Relaxed structures: Zn2PCl

Biaxial strain was applied to Zn2PCl in the (0001) plane. Positive strain is tensile. Indices refer to the conventional cell of the ordered crystal (P3m1). The atoms and the rest of the lattice relaxed, so that the only stress is the imposed one.

Zn2PCl (P3m1), -0.75% biaxial strain in the (0001) plane, relaxed in PBE+D3(BJ) (Quantum ESPRESSO):
{"group": "P3m1", "cell": {"a": 3.921, "c": 6.535}, "sites": [["Cl", "1b", "1/3", "2/3", 0.875], ["P", "1a", 0, 0, 0.3964], ["Zn", "1a", 0, 0, 0.0524], ["Zn", "1b", "1/3", "2/3", 0.428]]}

Zn2PCl (P3m1), +0.75% biaxial strain in the (0001) plane, relaxed in PBE+D3(BJ) (Quantum ESPRESSO):
{"group": "P3m1", "cell": {"a": 3.98, "c": 6.483}, "sites": [["Cl", "1b", "1/3", "2/3", 0.8762], ["P", "1a", 0, 0, 0.3981], ["Zn", "1a", 0, 0, 0.0509], ["Zn", "1b", "1/3", "2/3", 0.4266]]}

Zn2PCl (P3m1), +1.5% biaxial strain in the (0001) plane, relaxed in PBE+D3(BJ) (Quantum ESPRESSO):
{"group": "P3m1", "cell": {"a": 4.01, "c": 6.455}, "sites": [["Cl", "1b", "1/3", "2/3", 0.8766], ["P", "1a", 0, 0, 0.3988], ["Zn", "1a", 0, 0, 0.05], ["Zn", "1b", "1/3", "2/3", 0.4263]]}

Zn2PCl (P3m1), +1.5% biaxial strain in the (0001) plane, other dimensions held, relaxed in PBE+D3(BJ) (Quantum ESPRESSO):
{"group": "P3m1", "cell": {"a": 4.01, "c": 6.509}, "sites": [["Cl", "1b", "1/3", "2/3", 0.878], ["P", "1a", 0, 0, 0.3976], ["Zn", "1a", 0, 0, 0.0512], ["Zn", "1b", "1/3", "2/3", 0.4249]]}
